Relaxed structures: Mg3La2Ag

In Mg3La2Ag, a fraction x of the Ag atoms was replaced by Cu. Every composition used one cell of 12 atoms with 2 of these sites, and the atoms and the lattice relaxed.

Mg3La2Ag (Pmm2), relaxed in r2SCAN:
{"group": "Pmm2", "cell": {"a": 3.429, "b": 5.23, "c": 9.054}, "sites": [["Ag", "1b", 0, 0.5, 0.153], ["La", "1c", 0.5, 0, 0.002], ["La", "1d", 0.5, 0.5, 0.4753], ["Mg", "1a", 0, 0, 0.3217], ["Mg", "1a", 0, 0, 0.6582], ["Mg", "1b", 0, 0.5, 0.8263]]}

Mg3La2Ag (Pmm2), relaxed in PBEsol:
{"group": "Pmm2", "cell": {"a": 3.355, "b": 5.164, "c": 8.944}, "sites": [["Ag", "1d", 0.5, 0.5, 0.1539], ["La", "1a", 0, 0, 0.0016], ["La", "1b", 0, 0.5, 0.4752], ["Mg", "1c", 0.5, 0, 0.3204], ["Mg", "1c", 0.5, 0, 0.6576], ["Mg", "1d", 0.5, 0.5, 0.8277]]}

Mg3La2Ag (Pmm2), relaxed in HSE03:
{"group": "Pmm2", "cell": {"a": 3.471, "b": 5.235, "c": 9.059}, "sites": [["Ag", "1d", 0.5, 0.5, 0.1536], ["La", "1a", 0, 0, 0.0005], ["La", "1b", 0, 0.5, 0.4768], ["Mg", "1c", 0.5, 0, 0.3214], ["Mg", "1c", 0.5, 0, 0.6579], ["Mg", "1d", 0.5, 0.5, 0.8262]]}

Mg3La2Ag (Pmm2), relaxed in HSE06:
{"group": "Pmm2", "cell": {"a": 3.459, "b": 5.24, "c": 9.066}, "sites": [["Ag", "1d", 0.5, 0.5, 0.1535], ["La", "1a", 0, 0, 0.0009], ["La", "1b", 0, 0.5, 0.4764], ["Mg", "1c", 0.5, 0, 0.3216], ["Mg", "1c", 0.5, 0, 0.658], ["Mg", "1d", 0.5, 0.5, 0.826]]}

Mg6La4CuAg (Fmm2), relaxed in PBEsol:
{"group": "Fmm2", "cell": {"a": 6.719, "b": 10.236, "c": 17.738}, "sites": [["Ag", "4a", 0, 0, 0.4236], ["Cu", "4a", 0, 0, 0.9218], ["La", "8b", 0.25, 0.25, 0.4976], ["La", "8d", 0.2474, 0, 0.7651], ["Mg", "4a", 0, 0, 0.0831], ["Mg", "4a", 0, 0, 0.587], ["Mg", "8c", 0, 0.2478, 0.8403], ["Mg", "8c", 0, 0.2486, 0.171]]}

Mg6La4CuAg (Fmm2), relaxed in HSE03:
{"group": "Fmm2", "cell": {"a": 6.945, "b": 10.391, "c": 17.981}, "sites": [["Ag", "4a", 0, 0, 0.4237], ["Cu", "4a", 0, 0, 0.9224], ["La", "8b", 0.25, 0.25, 0.4983], ["La", "8d", 0.2486, 0, 0.764], ["Mg", "4a", 0, 0, 0.0843], ["Mg", "4a", 0, 0, 0.5876], ["Mg", "8c", 0, 0.2477, 0.8397], ["Mg", "8c", 0, 0.249, 0.1708]]}

Mg6La4CuAg (Fmm2), relaxed in HSE06:
{"group": "Fmm2", "cell": {"a": 6.923, "b": 10.4, "c": 17.996}, "sites": [["Ag", "4a", 0, 0, 0.4238], ["Cu", "4a", 0, 0, 0.9225], ["La", "8b", 0.25, 0.25, 0.4981], ["La", "8d", 0.248, 0, 0.7642], ["Mg", "4a", 0, 0, 0.0845], ["Mg", "4a", 0, 0, 0.5877], ["Mg", "8c", 0, 0.248, 0.8395], ["Mg", "8c", 0, 0.2489, 0.1707]]}

Mg3La2Cu (Pmm2), relaxed in r2SCAN:
{"group": "Pmm2", "cell": {"a": 3.441, "b": 5.126, "c": 8.897}, "sites": [["Cu", "1d", 0.5, 0.5, 0.1544], ["La", "1a", 0, 0, 0.0088], ["La", "1b", 0, 0.5, 0.4636], ["Mg", "1c", 0.5, 0, 0.3198], ["Mg", "1c", 0.5, 0, 0.6589], ["Mg", "1d", 0.5, 0.5, 0.8309]]}

Mg3La2Cu (Pmm2), relaxed in PBEsol:
{"group": "Pmm2", "cell": {"a": 3.367, "b": 5.064, "c": 8.792}, "sites": [["Cu", "1d", 0.5, 0.5, 0.1553], ["La", "1a", 0, 0, 0.0084], ["La", "1b", 0, 0.5, 0.4632], ["Mg", "1c", 0.5, 0, 0.3188], ["Mg", "1c", 0.5, 0, 0.6584], ["Mg", "1d", 0.5, 0.5, 0.8323]]}

Mg3La2Cu (Pmm2), relaxed in HSE03:
{"group": "Pmm2", "cell": {"a": 3.474, "b": 5.151, "c": 8.922}, "sites": [["Cu", "1d", 0.5, 0.5, 0.1541], ["La", "1a", 0, 0, 0.0068], ["La", "1b", 0, 0.5, 0.4664], ["Mg", "1c", 0.5, 0, 0.3202], ["Mg", "1c", 0.5, 0, 0.6589], ["Mg", "1d", 0.5, 0.5, 0.8301]]}

Mg3La2Cu (Pmm2), relaxed in HSE06:
{"group": "Pmm2", "cell": {"a": 3.463, "b": 5.156, "c": 8.93}, "sites": [["Cu", "1d", 0.5, 0.5, 0.1539], ["La", "1a", 0, 0, 0.0073], ["La", "1b", 0, 0.5, 0.4659], ["Mg", "1c", 0.5, 0, 0.3206], ["Mg", "1c", 0.5, 0, 0.659], ["Mg", "1d", 0.5, 0.5, 0.8297]]}
